Relaxed structures: NbPtCu4

Biaxial strain was applied to NbPtCu4 in the (001) plane. Positive strain is tensile. The atoms and the rest of the lattice relaxed, so that the only stress is the imposed one.

NbPtCu4 (F-43m), relaxed in PBEsol (GPAW):
{"group": "F-43m", "cell": {"a": 6.74}, "sites": [["Cu", "16e", 0.1248, 0.1248, 0.6248], ["Nb", "4a", 0, 0, 0], ["Pt", "4c", 0.25, 0.25, 0.25]]}

NbPtCu4 (F-43m), relaxed in SG4 (VASP):
{"group": "F-43m", "cell": {"a": 6.729}, "sites": [["Cu", "16e", 0.1248, 0.1248, 0.3752], ["Nb", "4a", 0, 0, 0], ["Pt", "4d", 0.25, 0.25, 0.75]]}

NbPtCu4 (F-43m), +1.2% biaxial strain in the (001) plane, relaxed in r2SCAN (VASP):
{"group": "I-4m2", "cell": {"a": 4.837, "c": 6.688}, "sites": [["Cu", "8i", 0, 0.2498, 0.3754], ["Nb", "2a", 0, 0, 0], ["Pt", "2d", 0, 0.5, 0.75]]}

NbPtCu4 (F-43m), +1.2% biaxial strain in the (001) plane, relaxed in PBEsol (GPAW):
{"group": "I-4m2", "cell": {"a": 4.823, "c": 6.669}, "sites": [["Cu", "8i", 0, 0.2499, 0.3753], ["Nb", "2a", 0, 0, 0], ["Pt", "2d", 0, 0.5, 0.75]]}

NbPtCu4 (F-43m), +1.2% biaxial strain in the (001) plane, relaxed in SG4 (VASP):
{"group": "I-4m2", "cell": {"a": 4.815, "c": 6.659}, "sites": [["Cu", "8i", 0, 0.2499, 0.3754], ["Nb", "2a", 0, 0, 0], ["Pt", "2d", 0, 0.5, 0.75]]}

NbPtCu4 (F-43m), +2.4% biaxial strain in the (001) plane, relaxed in r2SCAN (VASP):
{"group": "I-4m2", "cell": {"a": 4.894, "c": 6.621}, "sites": [["Cu", "8i", 0, 0.2501, 0.6244], ["Nb", "2a", 0, 0, 0], ["Pt", "2c", 0, 0.5, 0.25]]}

NbPtCu4 (F-43m), +2.4% biaxial strain in the (001) plane, relaxed in PBEsol (GPAW):
{"group": "I-4m2", "cell": {"a": 4.881, "c": 6.601}, "sites": [["Cu", "8i", 0, 0.2501, 0.3755], ["Nb", "2a", 0, 0, 0], ["Pt", "2d", 0, 0.5, 0.75]]}

NbPtCu4 (F-43m), +2.4% biaxial strain in the (001) plane, relaxed in SG4 (VASP):
{"group": "I-4m2", "cell": {"a": 4.872, "c": 6.593}, "sites": [["Cu", "8i", 0, 0.2501, 0.3756], ["Nb", "2a", 0, 0, 0], ["Pt", "2d", 0, 0.5, 0.75]]}

NbPtCu4 (F-43m), +3.6% biaxial strain in the (001) plane, relaxed in r2SCAN (VASP):
{"group": "I-4m2", "cell": {"a": 4.951, "c": 6.557}, "sites": [["Cu", "8i", 0, 0.2503, 0.3758], ["Nb", "2a", 0, 0, 0], ["Pt", "2d", 0, 0.5, 0.75]]}

NbPtCu4 (F-43m), +3.6% biaxial strain in the (001) plane, relaxed in PBEsol (GPAW):
{"group": "I-4m2", "cell": {"a": 4.938, "c": 6.536}, "sites": [["Cu", "8i", 0, 0.2504, 0.3758], ["Nb", "2a", 0, 0, 0], ["Pt", "2d", 0, 0.5, 0.75]]}

NbPtCu4 (F-43m), +3.6% biaxial strain in the (001) plane, relaxed in SG4 (VASP):
{"group": "I-4m2", "cell": {"a": 4.929, "c": 6.529}, "sites": [["Cu", "8i", 0, 0.2504, 0.3758], ["Nb", "2a", 0, 0, 0], ["Pt", "2d", 0, 0.5, 0.75]]}

NbPtCu4 (F-43m), +3.6% biaxial strain in the (001) plane, other dimensions held, relaxed in r2SCAN (VASP):
{"group": "I-4m2", "cell": {"a": 4.951, "c": 6.759}, "sites": [["Cu", "8i", 0, 0.25, 0.3755], ["Nb", "2a", 0, 0, 0], ["Pt", "2d", 0, 0.5, 0.75]]}

NbPtCu4 (F-43m), +3.6% biaxial strain in the (001) plane, other dimensions held, relaxed in PBEsol (GPAW):
{"group": "I-4m2", "cell": {"a": 4.938, "c": 6.74}, "sites": [["Cu", "8i", 0, 0.2501, 0.3755], ["Nb", "2a", 0, 0, 0], ["Pt", "2d", 0, 0.5, 0.75]]}

NbPtCu4 (F-43m), +3.6% biaxial strain in the (001) plane, other dimensions held, relaxed in SG4 (VASP):
{"group": "I-4m2", "cell": {"a": 4.929, "c": 6.729}, "sites": [["Cu", "8i", 0, 0.2501, 0.3755], ["Nb", "2a", 0, 0, 0], ["Pt", "2d", 0, 0.5, 0.75]]}
